Computed properties of Po3Se4S2 (P1)

Po3Se4S2 was derived from TeSe2 (P1) by replacing Te by Po, then replacing 33.3% of the Se by S in an ordered pattern.

Method
The geometry is from r2SCAN+D3(BJ) (our DFT code, 600 eV cutoff). Values from the hybrid HSE06+D3(BJ) (our DFT code) follow a separate relaxation.

Computing times, on virtual CPUs of a shared AMD EPYC server
Method | k-points | One run
r2SCAN+D3(BJ) (our DFT code) | 4×4×4 | 3.1 min on 1 CPU
SCAN (VASP) | 4×4×4 | not given
HSE06+D3(BJ) (our DFT code) | 3×3×3 | 3.1 min on 2 CPUs
One run is the wall time to compute the 9-atom cell from scratch, at fixed geometry with those k-points, plus any analysis of its bands, orbitals and charges, which differs between methods. Semilocal runs correct the energies, forces and stresses of HSE06+D3(BJ) (our DFT code) for a coarse k-mesh, and a single run's time leaves them out.

The formation energy's elemental references include the S8 molecule. Spin-orbit coupling splits the 6p bands of Po by 2 eV or more, so the gaps, masses and densities of states of a method without it are rough. HSE06+D3(BJ) (our DFT code): In tests on layered crystals, this functional made a layer's own lattice about 1% too small, and put the layers about 3% too close. The HSE06+D3(BJ) k-mesh is coarse, which can put its gap about 0.05 eV off.

Properties
Property | r2SCAN+D3(BJ) | HSE06+D3(BJ)
Band gap (eV) | 0.94 | 1.15
Formation energy (eV/atom) | −0.061 | −0.065
Volume per atom (Å³) | 28.64 | 26.38

In r2SCAN+D3(BJ) the gap is indirect; the valence edge is mainly Se p and S p; the conduction edge is mainly Po p and Se p. rVV10 in our DFT code disagrees on the band gap, giving 0.41 eV.

Stability
At 0 K, r2SCAN+D3(BJ) finds no imaginary vibration at the zone centre, though HSE06+D3(BJ) finds a vibration that is very soft or unstable. Its r2SCAN+D3(BJ) energy of mixing from PoSe2 and PoS2 in the C2/m structure is +7 meV/atom.

Structure
data_Po3Se4S2
_symmetry_space_group_name_H-M 'P1'
_symmetry_Int_Tables_number 1
_cell_length_a 6.618
_cell_length_b 6.819
_cell_length_c 7.093
_cell_angle_alpha 71.68
_cell_angle_beta 63.79
_cell_angle_gamma 65.42
loop_
_atom_site_label
_atom_site_fract_x
_atom_site_fract_y
_atom_site_fract_z
S1 0.8054 0.5478 0.405
S2 0.132 0.879 0.7419
Se1 0.4666 0.2304 0.0549
Se2 0.7026 0.2443 0.5014
Se3 0.0256 0.5759 0.8458
Se4 0.3672 0.8958 0.1763
Po1 0.9177 0.0642 0.1117
Po2 0.2478 0.4 0.4475
Po3 0.5813 0.7281 0.7848